Computed properties of Li2GaBTe4 (I-4)

This crystal was derived from Li2AlBS4 (I-4) by replacing Al by Sc, then replacing Sc by Ga, then replacing S by Te.

Structure relaxed by r2SCAN in our DFT code. Also run on that structure: the hybrid HSE06 (VASP). Relaxed separately: PBEsol (our DFT code).

Computing times, on virtual CPUs of a shared AMD EPYC server
Method | k-points | One run
r2SCAN (our DFT code) | 6×6×6 | 79 s on 1 CPU
PBEsol (our DFT code) | 6×6×6 | 54 s on 1 CPU
LAK (VASP) | 6×6×6 | not given
SCAN+rVV10 (VASP) | 6×6×6 | not given
PBEsol0 (VASP) | 4×4×4 | not given
HSE06 (VASP) | 4×4×4 | not given
One run is the wall time to compute the 8-atom cell from scratch, at fixed geometry with those k-points, plus any analysis of its bands, orbitals and charges, which differs between methods.

Spin-orbit coupling is left out of the properties listed below, though the crystal holds Te.

data_Li2GaBTe4
_symmetry_space_group_name_H-M 'I-4'
_symmetry_Int_Tables_number 82
_cell_length_a 6.281
_cell_length_b 6.281
_cell_length_c 10.894
_cell_angle_alpha 90
_cell_angle_beta 90
_cell_angle_gamma 90
loop_
_atom_site_label
_atom_site_fract_x
_atom_site_fract_y
_atom_site_fract_z
Li1 0 0 0
Li2 0.5 0 0.25
B1 0 0.5 0.25
Ga1 0 0 0.5
Te1 0.2095 0.2792 0.3656

Li has 4 Te at 2.72 to 2.83 Å; Ga has 4 Te at 2.64 Å; B has 4 Te at 2.29 Å.

Band gap (eV): r2SCAN gives 1.87, HSE06 gives 2.32, PBEsol gives 1.47
Formation energy (eV/atom): r2SCAN gives −0.503, PBEsol gives −0.374
Volume per atom (Å³): r2SCAN gives 26.86, PBEsol gives 26.13
Mean static permittivity: r2SCAN gives 9.0, PBEsol gives 9.9
Bulk modulus (GPa): PBEsol gives 35
Harmonic-mean electron mass (m_e): r2SCAN gives 0.568, PBEsol gives 0.501

In r2SCAN the gap is indirect; the valence edge is mainly Te p; the conduction edge is mainly Te p and Ga s.

At 0 K, r2SCAN finds no imaginary vibration at the zone centre.